Relaxed structures: Zr3Pd2Zn

In Zr3Pd2Zn, one Pd atom in 8 (13-fold site) was replaced by In or Au. All runs used one cell of 24 atoms, in which the atoms and the lattice relaxed.

Zr3Pd2Zn (P4mm), relaxed in PBEsol:
{"group": "P4mm", "cell": {"a": 3.268, "c": 10.092}, "sites": [["Pd", "1a", 0, 0, 0.2967], ["Pd", "1b", 0.5, 0.5, 0.8214], ["Zn", "1b", 0.5, 0.5, 0.1658], ["Zr", "1a", 0, 0, 0.6592], ["Zr", "1a", 0, 0, 0], ["Zr", "1b", 0.5, 0.5, 0.4578]]}

Zr3Pd2Zn (P4mm), relaxed in HSE06:
{"group": "P4mm", "cell": {"a": 3.308, "c": 10.165}, "sites": [["Pd", "1a", 0, 0, 0.2963], ["Pd", "1b", 0.5, 0.5, 0.8257], ["Zn", "1b", 0.5, 0.5, 0.1632], ["Zr", "1a", 0, 0, 0.0003], ["Zr", "1a", 0, 0, 0.6583], ["Zr", "1b", 0.5, 0.5, 0.457]]}

In substituting for Pd (13-fold site) in Zr3Pd2Zn (P4mm), 1 in 8, relaxed in r2SCAN:
{"group": "I4mm", "cell": {"a": 6.545, "c": 21.113}, "sites": [["In", "2a", 0, 0, 0.3615], ["Pd", "2a", 0, 0, 0.8473], ["Pd", "4b", 0, 0.5, 0.3497], ["Pd", "8c", 0.2462, 0.2462, 0.5907], ["Zn", "8c", 0.2358, 0.2358, 0.9183], ["Zr", "2a", 0, 0, 0.0014], ["Zr", "2a", 0, 0, 0.1676], ["Zr", "2a", 0, 0, 0.5054], ["Zr", "2a", 0, 0, 0.6703], ["Zr", "4b", 0, 0.5, 0.1695], ["Zr", "4b", 0, 0.5, 0.4993], ["Zr", "8c", 0.2482, 0.2482, 0.7679]]}

In substituting for Pd (13-fold site) in Zr3Pd2Zn (P4mm), 1 in 8, relaxed in PBEsol:
{"group": "I4mm", "cell": {"a": 6.496, "c": 20.823}, "sites": [["In", "2a", 0, 0, 0.3608], ["Pd", "2a", 0, 0, 0.8469], ["Pd", "4b", 0, 0.5, 0.3492], ["Pd", "8c", 0.2464, 0.2464, 0.5911], ["Zn", "8c", 0.2358, 0.2358, 0.9184], ["Zr", "2a", 0, 0, 0.0025], ["Zr", "2a", 0, 0, 0.1676], ["Zr", "2a", 0, 0, 0.5053], ["Zr", "2a", 0, 0, 0.6703], ["Zr", "4b", 0, 0.5, 0.1695], ["Zr", "4b", 0, 0.5, 0.4996], ["Zr", "8c", 0.2484, 0.2484, 0.7676]]}

In substituting for Pd (13-fold site) in Zr3Pd2Zn (P4mm), 1 in 8, relaxed in HSE06:
{"group": "I4mm", "cell": {"a": 6.55, "c": 21.169}, "sites": [["In", "2a", 0, 0, 0.361], ["Pd", "2a", 0, 0, 0.8463], ["Pd", "4b", 0, 0.5, 0.3488], ["Pd", "8c", 0.243, 0.243, 0.5908], ["Zn", "8c", 0.2362, 0.2362, 0.9188], ["Zr", "2a", 0, 0, 0.0004], ["Zr", "2a", 0, 0, 0.1676], ["Zr", "2a", 0, 0, 0.506], ["Zr", "2a", 0, 0, 0.6712], ["Zr", "4b", 0, 0.5, 0.1699], ["Zr", "4b", 0, 0.5, 0.5], ["Zr", "8c", 0.2483, 0.2483, 0.7675]]}

Au substituting for Pd (13-fold site) in Zr3Pd2Zn (P4mm), 1 in 8, relaxed in r2SCAN:
{"group": "I4mm", "cell": {"a": 6.615, "c": 20.411}, "sites": [["Au", "2a", 0, 0, 0.3523], ["Pd", "2a", 0, 0, 0.8525], ["Pd", "4b", 0, 0.5, 0.3519], ["Pd", "8c", 0.246, 0.246, 0.0888], ["Zn", "8c", 0.247, 0.247, 0.9182], ["Zr", "2a", 0, 0, 0.1713], ["Zr", "2a", 0, 0, 0.4991], ["Zr", "2a", 0, 0, 0.6683], ["Zr", "2a", 0, 0, 0.9996], ["Zr", "4b", 0, 0.5, 0.1704], ["Zr", "4b", 0, 0.5, 0.4997], ["Zr", "8c", 0.2472, 0.2472, 0.7708]]}

Au substituting for Pd (13-fold site) in Zr3Pd2Zn (P4mm), 1 in 8, relaxed in PBEsol:
{"group": "I4mm", "cell": {"a": 6.564, "c": 20.146}, "sites": [["Au", "2a", 0, 0, 0.3515], ["Pd", "2a", 0, 0, 0.8523], ["Pd", "4b", 0, 0.5, 0.3512], ["Pd", "8c", 0.2435, 0.2435, 0.0896], ["Zn", "8c", 0.2478, 0.2478, 0.918], ["Zr", "2a", 0, 0, 0.1722], ["Zr", "2a", 0, 0, 0.5], ["Zr", "2a", 0, 0, 0.6673], ["Zr", "2a", 0, 0, 0.9999], ["Zr", "4b", 0, 0.5, 0.0003], ["Zr", "4b", 0, 0.5, 0.1703], ["Zr", "8c", 0.2467, 0.2467, 0.7703]]}

Au substituting for Pd (13-fold site) in Zr3Pd2Zn (P4mm), 1 in 8, relaxed in HSE06:
{"group": "I4mm", "cell": {"a": 6.624, "c": 20.419}, "sites": [["Au", "2a", 0, 0, 0.3522], ["Pd", "2a", 0, 0, 0.8518], ["Pd", "4b", 0, 0.5, 0.3514], ["Pd", "8c", 0.245, 0.245, 0.0879], ["Zn", "8c", 0.2471, 0.2471, 0.919], ["Zr", "2a", 0, 0, 0.1717], ["Zr", "2a", 0, 0, 0.4992], ["Zr", "2a", 0, 0, 0.6691], ["Zr", "2a", 0, 0, 0.9993], ["Zr", "4b", 0, 0.5, 0.171], ["Zr", "4b", 0, 0.5, 0.4999], ["Zr", "8c", 0.2472, 0.2472, 0.7707]]}
